Relaxed structures: Zn4S3Te

In Zn4S3Te, every Zn atom was replaced by Mg, Cd or Hg. Each began in the structure of Zn4S3Te, and the atoms and the lattice relaxed within its symmetry.

Zn4S3Te (P3m1), relaxed in r2SCAN+D3(BJ) (GPAW):
{"group": "P3m1", "cell": {"a": 3.905, "c": 12.836}, "sites": [["S", "1b", "1/3", "2/3", 0.6879], ["S", "1c", "2/3", "1/3", 0.4511], ["S", "1c", "2/3", "1/3", 0.9249], ["Te", "1b", "1/3", "2/3", 0.1839], ["Zn", "1b", "1/3", "2/3", 0.5065], ["Zn", "1b", "1/3", "2/3", 0.9802], ["Zn", "1c", "2/3", "1/3", 0.272], ["Zn", "1c", "2/3", "1/3", 0.7435]]}

Hg4S3Te (P3m1), relaxed in r2SCAN+D3(BJ) (GPAW):
{"group": "P3m1", "cell": {"a": 4.291, "c": 14.073}, "sites": [["Hg", "1b", "1/3", "2/3", 0.5056], ["Hg", "1b", "1/3", "2/3", 0.9822], ["Hg", "1c", "2/3", "1/3", 0.2705], ["Hg", "1c", "2/3", "1/3", 0.743], ["S", "1b", "1/3", "2/3", 0.6886], ["S", "1c", "2/3", "1/3", 0.4509], ["S", "1c", "2/3", "1/3", 0.9262], ["Te", "1b", "1/3", "2/3", 0.183]]}
